Relaxed structures: Ti2FeAl3

One point defect at a time was put into Ti2FeAl3: Al vacancy; Ti vacancy; Fe-on-Ti antisite. The perfect cell has 36 atoms. Its lattice was held, and the atoms relaxed.

Ti2FeAl3 (P63/mmc), spin-polarized, relaxed in r2SCAN:
{"group": "P6_3/mmc", "cell": {"a": 5.115, "c": 8.014}, "sites": [["Al", "6h", 0.1674, 0.3349, 0.75], ["Fe", "2a", 0, 0, 0], ["Ti", "4f", "1/3", "2/3", 0.059]]}

A neutral Al vacancy in Ti2FeAl3 (P63/mmc), 36-atom cell, spin-polarized, relaxed in r2SCAN (doubtful):
{"group": "C2", "cell": {"a": 15.345, "b": 8.859, "c": 9.508, "beta": 122.55}, "sites": [["Al", "2b", 0, 0.7499, 0.5], ["Al", "4c", 0.0824, 0.8103, 0], ["Al", "4c", 0.0826, 0.0026, 0.4989], ["Al", "4c", 0.0828, 0.5009, 0.4992], ["Al", "4c", 0.0829, 0.345, 0.9987], ["Al", "4c", 0.1616, 0.0819, 0.0002], ["Al", "4c", 0.1628, 0.2508, 0.4906], ["Al", "4c", 0.2489, 0.0019, 0.4994], ["Al", "4c", 0.2492, 0.3305, 0.9987], ["Fe", "4c", 0.0818, 0.4387, 0.2428], ["Fe", "4c", 0.083, 0.913, 0.751], ["Fe", "4c", 0.2488, 0.9107, 0.2507], ["Ti", "4c", 0.0627, 0.0746, 0.1884], ["Ti", "4c", 0.0642, 0.2529, 0.6913], ["Ti", "4c", 0.1054, 0.7499, 0.3133], ["Ti", "4c", 0.1081, 0.5838, 0.8065], ["Ti", "4c", 0.2316, 0.7533, 0.6936], ["Ti", "4c", 0.2371, 0.5829, 0.1945]]}

A neutral Al vacancy in Ti2FeAl3 (P63/mmc), 36-atom cell, spin-polarized, relaxed in PBEsol:
{"group": "C2", "cell": {"a": 15.119, "b": 8.729, "c": 9.379, "beta": 122.5}, "sites": [["Al", "2a", 0, 0.9211, 0], ["Al", "4c", 0.081, 0.9764, 0.4945], ["Al", "4c", 0.0816, 0.171, 0.995], ["Al", "4c", 0.0836, 0.5138, 0.5057], ["Al", "4c", 0.0858, 0.6673, 0.0072], ["Al", "4c", 0.155, 0.4227, 0.9623], ["Al", "4c", 0.1673, 0.2428, 0.5202], ["Al", "4c", 0.2458, 0.1693, 0.9842], ["Al", "4c", 0.2475, 0.995, 0.4915], ["Fe", "4c", 0.0777, 0.6361, 0.7405], ["Fe", "4c", 0.0852, 0.0931, 0.2519], ["Fe", "4c", 0.2443, 0.5431, 0.2464], ["Ti", "4c", 0.0539, 0.2352, 0.6826], ["Ti", "4c", 0.0713, 0.4166, 0.1947], ["Ti", "4c", 0.1001, 0.7448, 0.3053], ["Ti", "4c", 0.1083, 0.9081, 0.8145], ["Ti", "4c", 0.2251, 0.925, 0.1919], ["Ti", "4c", 0.2352, 0.7542, 0.6974]]}

A neutral Ti vacancy in Ti2FeAl3 (P63/mmc), 36-atom cell, spin-polarized, relaxed in r2SCAN (doubtful):
{"group": "R3", "cell": {"a": 8.859, "c": 24.043}, "sites": [["Al", "9b", 0.0001, 0.8347, 0.752], ["Al", "9b", 0.0004, 0.8324, 0.0776], ["Al", "9b", 0.0051, 0.5044, 0.2503], ["Al", "9b", 0.1632, 0.3337, 0.2463], ["Al", "9b", 0.1668, 0.1656, 0.421], ["Al", "9b", 0.1669, 0.8327, 0.9193], ["Fe", "9b", 0.0046, 0.6359, 0.0001], ["Fe", "9b", 0.0155, 0.6773, 0.8339], ["Ti", "3a", 0, 0, 0.1826], ["Ti", "3a", 0, 0, 0.315], ["Ti", "3a", 0, 0, 0.5202], ["Ti", "3a", 0, 0, 0.6467], ["Ti", "3a", 0, 0, 0.8543], ["Ti", "9b", 0.0007, 0.3465, 0.0195], ["Ti", "9b", 0.0008, 0.3419, 0.4801]]}

A neutral Ti vacancy in Ti2FeAl3 (P63/mmc), 36-atom cell, spin-polarized, relaxed in PBEsol:
{"group": "R3", "cell": {"a": 8.729, "c": 23.731}, "sites": [["Al", "9b", 0.0004, 0.8311, 0.0765], ["Al", "9b", 0.0006, 0.834, 0.7499], ["Al", "9b", 0.0054, 0.5061, 0.2518], ["Al", "9b", 0.1652, 0.3341, 0.244], ["Al", "9b", 0.1661, 0.668, 0.0906], ["Al", "9b", 0.1676, 0.3353, 0.9203], ["Fe", "9b", 0.0035, 0.6476, 0.5005], ["Fe", "9b", 0.0149, 0.632, 0.0008], ["Ti", "3a", 0, 0, 0.1827], ["Ti", "3a", 0, 0, 0.3142], ["Ti", "3a", 0, 0, 0.5209], ["Ti", "3a", 0, 0, 0.6458], ["Ti", "3a", 0, 0, 0.8521], ["Ti", "9b", 0.0007, 0.346, 0.4807], ["Ti", "9b", 0.0059, 0.3529, 0.0192]]}

A neutral Fe-on-Ti antisite in Ti2FeAl3 (P63/mmc), 36-atom cell, spin-polarized, relaxed in r2SCAN (doubtful):
{"group": "R3", "cell": {"a": 8.859, "c": 24.043}, "sites": [["Al", "9b", 0.0008, 0.8344, 0.7492], ["Al", "9b", 0.0013, 0.4993, 0.2501], ["Al", "9b", 0.1661, 0.1656, 0.0854], ["Al", "9b", 0.1662, 0.166, 0.417], ["Al", "9b", 0.1663, 0.3335, 0.2493], ["Al", "9b", 0.1673, 0.3365, 0.9152], ["Fe", "3a", 0, 0, 0.9846], ["Fe", "9b", 0.0032, 0.6624, 0.6664], ["Fe", "9b", 0.0079, 0.6719, 0.5002], ["Ti", "3a", 0, 0, 0.1868], ["Ti", "3a", 0, 0, 0.314], ["Ti", "3a", 0, 0, 0.5193], ["Ti", "3a", 0, 0, 0.6473], ["Ti", "3a", 0, 0, 0.8535], ["Ti", "9b", 0.0021, 0.3353, 0.4801], ["Ti", "9b", 0.0022, 0.3267, 0.0186]]}

A neutral Fe-on-Ti antisite in Ti2FeAl3 (P63/mmc), 36-atom cell, spin-polarized, relaxed in PBEsol:
{"group": "R3", "cell": {"a": 8.729, "c": 23.731}, "sites": [["Al", "9b", 0.0003, 0.5025, 0.2486], ["Al", "9b", 0.0018, 0.8339, 0.7553], ["Al", "9b", 0.0019, 0.4977, 0.9159], ["Al", "9b", 0.0044, 0.5042, 0.5867], ["Al", "9b", 0.1655, 0.6671, 0.0845], ["Al", "9b", 0.1668, 0.1664, 0.0763], ["Fe", "3a", 0, 0, 0.9727], ["Fe", "9b", 0.0056, 0.6862, 0.1671], ["Fe", "9b", 0.0283, 0.6833, 0.3337], ["Ti", "3a", 0, 0, 0.1827], ["Ti", "3a", 0, 0, 0.3146], ["Ti", "3a", 0, 0, 0.5184], ["Ti", "3a", 0, 0, 0.6486], ["Ti", "3a", 0, 0, 0.859], ["Ti", "9b", 0.003, 0.3271, 0.1474], ["Ti", "9b", 0.01, 0.338, 0.3524]]}
